Relaxed structures: TiSn2GeO8

In TiSn2GeO8, every Ge atom was replaced by Si or Hf. Each began in the structure of TiSn2GeO8, and the atoms and the lattice relaxed within its symmetry.

TiSn2GeO8 (P-1), relaxed in LDA+U (SIESTA):
{"group": "P-1", "cell": {"a": 4.66, "b": 5.502, "c": 5.521, "alpha": 111.71, "beta": 90.16, "gamma": 90.06}, "sites": [["Ge", "1a", 0, 0, 0], ["O", "2i", 0.1727, 0.3366, 0.1316], ["O", "2i", 0.1948, 0.866, 0.6716], ["O", "2i", 0.2937, 0.8618, 0.1634], ["O", "2i", 0.3306, 0.344, 0.6331], ["Sn", "1e", 0.5, 0.5, 0], ["Sn", "1g", 0, 0.5, 0.5], ["Ti", "1f", 0.5, 0, 0.5]]}

TiSn2SiO8 (P-1), relaxed in LDA+U (SIESTA):
{"group": "P-1", "cell": {"a": 4.625, "b": 5.384, "c": 5.412, "alpha": 111.52, "beta": 90.03, "gamma": 90.34}, "sites": [["O", "2i", 0.1676, 0.3213, 0.121], ["O", "2i", 0.1891, 0.8794, 0.6885], ["O", "2i", 0.2807, 0.8649, 0.1616], ["O", "2i", 0.3418, 0.3514, 0.6263], ["Si", "1a", 0, 0, 0], ["Sn", "1e", 0.5, 0.5, 0], ["Sn", "1g", 0, 0.5, 0.5], ["Ti", "1f", 0.5, 0, 0.5]]}

TiSn2HfO8 (P-1), relaxed in LDA+U (SIESTA):
{"group": "P-1", "cell": {"a": 4.713, "b": 5.655, "c": 5.671, "alpha": 68.2, "beta": 89.96, "gamma": 89.77}, "sites": [["Hf", "1a", 0, 0, 0], ["O", "2i", 0.1866, 0.1456, 0.65], ["O", "2i", 0.2058, 0.6532, 0.1506], ["O", "2i", 0.3082, 0.6432, 0.6648], ["O", "2i", 0.3124, 0.1657, 0.1417], ["Sn", "1f", 0.5, 0, 0.5], ["Sn", "1g", 0, 0.5, 0.5], ["Ti", "1e", 0.5, 0.5, 0]]}

TiSn2SiO8 (P-1), held on the lattice of TiSn2GeO8, relaxed in PBEsol (VASP):
{"group": "P-1", "cell": {"a": 4.675, "b": 5.527, "c": 5.545, "alpha": 112.54, "beta": 90.11, "gamma": 90.14}, "sites": [["O", "2i", 0.1744, 0.3188, 0.1253], ["O", "2i", 0.1928, 0.8738, 0.6905], ["O", "2i", 0.2806, 0.8634, 0.1655], ["O", "2i", 0.3316, 0.3432, 0.6313], ["Si", "1a", 0, 0, 0], ["Sn", "1e", 0.5, 0.5, 0], ["Sn", "1g", 0, 0.5, 0.5], ["Ti", "1f", 0.5, 0, 0.5]]}

TiSn2SiO8 (P-1), held on the lattice of TiSn2GeO8, relaxed in LDA+U (SIESTA):
{"group": "P-1", "cell": {"a": 4.657, "b": 5.506, "c": 5.524, "alpha": 111.74, "beta": 90.16, "gamma": 90.06}, "sites": [["O", "2i", 0.1723, 0.3177, 0.1247], ["O", "2i", 0.1919, 0.8756, 0.6906], ["O", "2i", 0.2792, 0.8621, 0.1638], ["O", "2i", 0.3359, 0.3465, 0.6308], ["Si", "1a", 0, 0, 0], ["Sn", "1e", 0.5, 0.5, 0], ["Sn", "1g", 0, 0.5, 0.5], ["Ti", "1f", 0.5, 0, 0.5]]}
